Crystal record: In2GaBNP3 (P1)

In2GaBNP3 was built from Ga3BNP3 (Cm; itself made from GaP by substitution) by replacing 66.7% of the Ga by In in an ordered pattern.

Method
r2SCAN: meta-GGA DFT (VASP), gave the structure
HSE06: hybrid DFT (VASP), at the r2SCAN geometry
PBEsol: plane-wave DFT (VASP), relaxed for itself

Computing times, on virtual CPUs of a shared AMD EPYC server
Method | k-points | One run
r2SCAN (VASP) | 6×6×5 | 4.9 min on 2 CPUs
PBEsol (VASP) | 6×6×5 | 4.9 min on 1 CPU
TPSS (VASP) | 6×6×5 | 4.5 min on 2 CPUs
HSE06 (VASP) | 3×3×3 | 2.4 min on 16 CPUs
One run is the wall time to compute the 8-atom cell from scratch, at fixed geometry with those k-points, plus any analysis of its bands, orbitals and charges, which differs between methods.

The formation energy's elemental references include orthorhombic P.

Structure
The crystal is triclinic (P1). Its primitive cell in extended XYZ format, in Å:
8
Lattice="3.722 -3.7565 -0.0894 3.7364 3.7704 -0.0379 -3.82 0.0286 5.0674" pbc="T T T"
B 3.976 0.01 2.61
N -2.255 -0.086 3.659
P 3.822 1.566 1.314
P 3.604 -1.51 1.317
P 2.166 0.141 3.631
Ga -2.024 -1.644 4.888
In -2.034 1.713 4.945
In -0.251 0.001 2.527

In has 1 N at 2.22 to 2.30 and 3 P at 2.49 to 2.66 Å; Ga has 1 N at 2.00 and 3 P at 2.35 to 2.37 Å; B has 1 N at 1.54 and 3 P at 2.03 to 2.08 Å.

Properties
Property | r2SCAN | HSE06 | PBEsol
Band gap (eV) | 0.44 | 0.78 | 0.21
Formation energy (eV/atom) | −0.244 | n/a | −0.169
Volume per atom (Å³) | 17.55 | n/a | 17.32
Bulk modulus (GPa) | 104 | n/a | 102
Harmonic-mean electron mass (m_e) | 0.162 | n/a | n/a
Harmonic-mean hole mass (m_e) | 0.18 | n/a | n/a

The machine-learned potential MACE-MPA-0 disagrees on the bulk modulus, giving 68 GPa.

Stability
At 0 K, PBEsol finds no imaginary vibration at the zone centre. Its r2SCAN energy of mixing from Ga3BNP3 and In3BNP3 in the Cm structure is −4 meV/atom.